Relaxed structures: Cu2O

Films of Cu2O with (100) faces were cut to different thicknesses. Each has the bulk's composition, and bare surfaces. The in-plane lattice was held at the bulk's, and all atoms relaxed.

Cu2O (Cmcm), relaxed in r2SCAN:
{"group": "Cmcm", "cell": {"a": 3.692, "b": 7.213, "c": 5.888}, "sites": [["Cu", "4a", 0, 0, 0], ["Cu", "4c", 0, 0.311, 0.75], ["O", "4c", 0, 0.1562, 0.25]]}

Cu2O (Cmcm), relaxed in r2SCAN+D4:
{"group": "Cmcm", "cell": {"a": 3.691, "b": 7.152, "c": 5.83}, "sites": [["Cu", "4a", 0, 0, 0], ["Cu", "4c", 0, 0.3098, 0.75], ["O", "4c", 0, 0.1599, 0.25]]}

The (100) surface of Cu2O (Cmcm), 3.7 Å film, relaxed in r2SCAN:
12
Lattice="7.2131 0 0 0 5.889 0 0 0 14.8388" pbc="T T F"
O 2.605 1.472 5.94
O 4.608 4.417 5.94
Cu 3.607 0 6.125
Cu 3.607 2.945 6.125
Cu 1.432 1.472 7.351
Cu 5.781 4.417 7.351
Cu 5.038 1.472 7.487
Cu 2.175 4.417 7.487
Cu 0 0 8.714
Cu 0 2.945 8.714
O 6.212 1.472 8.899
O 1.002 4.417 8.899

The (100) surface of Cu2O (Cmcm), 3.7 Å film, relaxed in PBEsol:
12
Lattice="7.2049 0 0 0 5.7891 0 0 0 14.8388" pbc="T T F"
O 2.572 1.447 5.905
O 4.633 4.342 5.905
Cu 3.602 0 6.124
Cu 3.602 2.895 6.124
Cu 1.464 1.447 7.357
Cu 5.741 4.342 7.357
Cu 5.066 1.447 7.482
Cu 2.139 4.342 7.482
Cu 0 0 8.715
Cu 0 2.895 8.715
O 6.174 1.447 8.934
O 1.031 4.342 8.934

The (100) surface of Cu2O (Cmcm), 3.7 Å film, relaxed in r2SCAN+D4:
12
Lattice="7.1524 0 0 0 5.8297 0 0 0 14.8388" pbc="T T F"
O 2.551 1.457 5.908
O 4.601 4.372 5.908
Cu 3.576 0 6.096
Cu 3.576 2.915 6.096
Cu 1.417 1.457 7.35
Cu 5.736 4.372 7.35
Cu 4.993 1.457 7.488
Cu 2.159 4.372 7.488
Cu 0 0 8.743
Cu 0 2.915 8.743
O 6.127 1.457 8.931
O 1.025 4.372 8.931

The (100) surface of Cu2O (Cmcm), 3.7 Å film, relaxed in HSE06:
12
Lattice="7.6277 0 0 0 5.9834 0 0 0 14.8388" pbc="T T F"
O 2.849 1.496 6.082
O 4.779 4.488 6.082
Cu 3.814 0 6.174
Cu 3.814 2.992 6.174
Cu 1.498 1.496 7.342
Cu 6.13 4.488 7.342
Cu 5.312 1.496 7.497
Cu 2.316 4.488 7.497
Cu 0 0 8.664
Cu 0 2.992 8.664
O 6.663 1.496 8.756
O 0.965 4.488 8.756

The (100) surface of Cu2O (Cmcm), 5.5 Å film, relaxed in r2SCAN:
18
Lattice="7.2131 0 0 0 5.889 0 0 0 16.6776" pbc="T T F"
Cu 3.607 0 6.364
Cu 3.607 2.945 6.364
O 2.545 1.472 6.466
O 4.668 4.417 6.466
Cu 5.42 1.472 6.664
Cu 1.794 4.417 6.664
Cu 0 0 8.339
Cu 2.453 1.472 8.339
O 6.205 1.472 8.339
Cu 0 2.945 8.339
O 1.008 4.417 8.339
Cu 4.761 4.417 8.339
Cu 5.42 1.472 10.013
Cu 1.794 4.417 10.013
O 2.545 1.472 10.212
O 4.668 4.417 10.212
Cu 3.607 0 10.313
Cu 3.607 2.945 10.313

The (100) surface of Cu2O (Cmcm), 5.5 Å film, relaxed in PBEsol:
18
Lattice="7.2049 0 0 0 5.7891 0 0 0 16.6776" pbc="T T F"
Cu 3.602 0 6.381
Cu 3.602 2.895 6.381
O 2.505 1.447 6.47
O 4.7 4.342 6.47
Cu 5.426 1.447 6.658
Cu 1.779 4.342 6.658
Cu 0 0 8.339
Cu 2.426 1.447 8.339
O 6.169 1.447 8.339
Cu 0 2.895 8.339
O 1.036 4.342 8.339
Cu 4.779 4.342 8.339
Cu 5.426 1.447 10.02
Cu 1.779 4.342 10.02
O 2.505 1.447 10.208
O 4.7 4.342 10.208
Cu 3.602 0 10.296
Cu 3.602 2.895 10.296

The (100) surface of Cu2O (Cmcm), 5.5 Å film, relaxed in r2SCAN+D4:
18
Lattice="7.1524 0 0 0 5.8297 0 0 0 16.6776" pbc="T T F"
Cu 3.576 0 6.369
Cu 3.576 2.915 6.369
O 2.491 1.457 6.468
O 4.662 4.372 6.468
Cu 5.416 1.457 6.622
Cu 1.736 4.372 6.622
Cu 0 0 8.339
Cu 2.4 1.457 8.339
O 6.116 1.457 8.339
Cu 0 2.915 8.339
O 1.037 4.372 8.339
Cu 4.752 4.372 8.339
Cu 5.416 1.457 10.055
Cu 1.736 4.372 10.055
O 2.491 1.457 10.21
O 4.662 4.372 10.21
Cu 3.576 0 10.309
Cu 3.576 2.915 10.309

The (100) surface of Cu2O (Cmcm), 7.4 Å film, relaxed in r2SCAN:
24
Lattice="7.2131 0 0 0 5.889 0 0 0 18.5165" pbc="T T F"
O 2.528 1.472 5.946
O 4.685 4.417 5.946
Cu 3.607 0 5.998
Cu 3.607 2.945 5.998
Cu 4.695 1.472 7.649
Cu 2.518 4.417 7.649
Cu 2.291 1.472 7.785
Cu 4.922 4.417 7.785
Cu 0 0 8.782
O 6.126 1.472 8.84
Cu 0 2.945 8.782
O 1.087 4.417 8.84
Cu 3.607 0 9.734
O 2.519 1.472 9.677
Cu 3.607 2.945 9.734
O 4.694 4.417 9.677
Cu 5.898 1.472 10.732
Cu 1.316 4.417 10.732
Cu 1.088 1.472 10.868
Cu 6.125 4.417 10.868
Cu 0 0 12.519
Cu 0 2.945 12.519
O 6.135 1.472 12.57
O 1.078 4.417 12.57

The (100) surface of Cu2O (Cmcm), 7.4 Å film, relaxed in PBEsol:
24
Lattice="7.2049 0 0 0 5.7891 0 0 0 18.5165" pbc="T T F"
O 2.492 1.447 5.936
O 4.713 4.342 5.936
Cu 3.602 0 6.007
Cu 3.602 2.895 6.007
Cu 4.657 1.447 7.683
Cu 2.547 4.342 7.683
Cu 2.26 1.447 7.774
Cu 4.945 4.342 7.774
Cu 0 0 8.813
Cu 0 2.895 8.813
O 6.095 1.447 8.851
O 1.11 4.342 8.851
Cu 3.602 0 9.704
O 2.492 1.447 9.666
Cu 3.602 2.895 9.704
O 4.712 4.342 9.666
Cu 5.862 1.447 10.742
Cu 1.343 4.342 10.742
Cu 1.055 1.447 10.833
Cu 6.15 4.342 10.833
Cu 0 0 12.51
Cu 0 2.895 12.51
O 6.095 1.447 12.581
O 1.11 4.342 12.581

The (100) surface of Cu2O (Cmcm), 7.4 Å film, relaxed in r2SCAN+D4:
24
Lattice="7.1524 0 0 0 5.8297 0 0 0 18.5165" pbc="T T F"
O 2.478 1.457 5.925
O 4.675 4.372 5.925
Cu 3.576 0 5.975
Cu 3.576 2.915 5.975
Cu 4.651 1.457 7.632
Cu 2.501 4.372 7.632
Cu 2.243 1.457 7.766
Cu 4.909 4.372 7.766
Cu 0 0 8.783
Cu 0 2.915 8.783
O 6.05 1.457 8.858
O 1.102 4.372 8.858
Cu 3.576 0 9.733
O 2.474 1.457 9.659
Cu 3.576 2.915 9.733
O 4.678 4.372 9.659
Cu 5.819 1.457 10.751
Cu 1.333 4.372 10.751
Cu 1.075 1.457 10.884
Cu 6.078 4.372 10.884
Cu 0 0 12.541
Cu 0 2.915 12.541
O 6.054 1.457 12.591
O 1.099 4.372 12.591

The (100) surface of Cu2O (Cmcm), 7.4 Å film, relaxed in HSE06:
24
Lattice="7.6277 0 0 0 5.9834 0 0 0 18.5165" pbc="T T F"
Cu 3.814 0 6.038
Cu 3.814 2.992 6.038
O 2.781 1.496 6.062
O 4.847 4.488 6.062
Cu 5 1.496 7.69
Cu 2.628 4.488 7.69
Cu 2.565 1.496 7.894
Cu 5.062 4.488 7.894
Cu 0 0 8.685
O 6.558 1.496 8.742
Cu 0 2.992 8.685
O 1.07 4.488 8.742
Cu 3.814 0 9.831
O 2.744 1.496 9.774
Cu 3.814 2.992 9.831
O 4.884 4.488 9.774
Cu 6.379 1.496 10.623
Cu 1.248 4.488 10.623
Cu 1.186 1.496 10.826
Cu 6.442 4.488 10.826
Cu 0 0 12.478
O 6.595 1.496 12.454
Cu 0 2.992 12.478
O 1.033 4.488 12.454
